Orthorhombic RbCd3HgAs3 from first principles

RbCd3HgAs3 was modelled from CsHg4As3 (P4/mmm; itself made from CsCd4As3 by substitution) by replacing Cs by Rb, then replacing 75% of the Hg by Cd in an ordered pattern.

We optimised the atoms and lattice with plane-wave PBE in Quantum ESPRESSO, keeping the symmetry. We then ran LAK (VASP) on the result. For comparison we relaxed it with the machine-learned potential MACE-MPA-0.

Computing times, on virtual CPUs of a shared server
Method | k-points | One run
PBE (Quantum ESPRESSO) | 7×7×5 | 2.8 min on 8 CPUs
LAK (VASP) | 7×7×5 | not given
MACE-MPA-0 | n/a | under 1 s on 1 CPU
One run is the wall time to compute the 8-atom cell from scratch, at fixed geometry with those k-points, plus any analysis of its bands, orbitals and charges, which differs between methods.

The cell's proportions changed by 53% as it relaxed. Spin-orbit coupling is left out of the properties listed below, though the crystal holds Hg.

The crystal is orthorhombic, Pmm2 (No. 25), with a = 4.590 Å, b = 4.601 Å, c = 10.685 Å. Its sites are As 1d (1/2, 1/2, 0.3108), 1d (1/2, 1/2, 0.6897), 1a (0, 0, 0.0043); Rb 1a (0, 0, 0.4967); Cd 1b (0, 1/2, 0.1701), 1c (1/2, 0, 0.1652), 1b (0, 1/2, 0.8401); Hg 1c (1/2, 0, 0.8232).

Property | PBE | MACE-MPA-0 | LAK
Band gap (eV) | 0.00 | n/a | 0.21
Formation energy (eV/atom) | −0.169 | −0.179 | n/a
Volume per atom (Å³) | 28.20 | 28.26 | n/a
Bulk modulus (GPa) | n/a | 22 | n/a

It has no band gap in PBE.

At 0 K, MACE-MPA-0 finds a vibration that is very soft or unstable.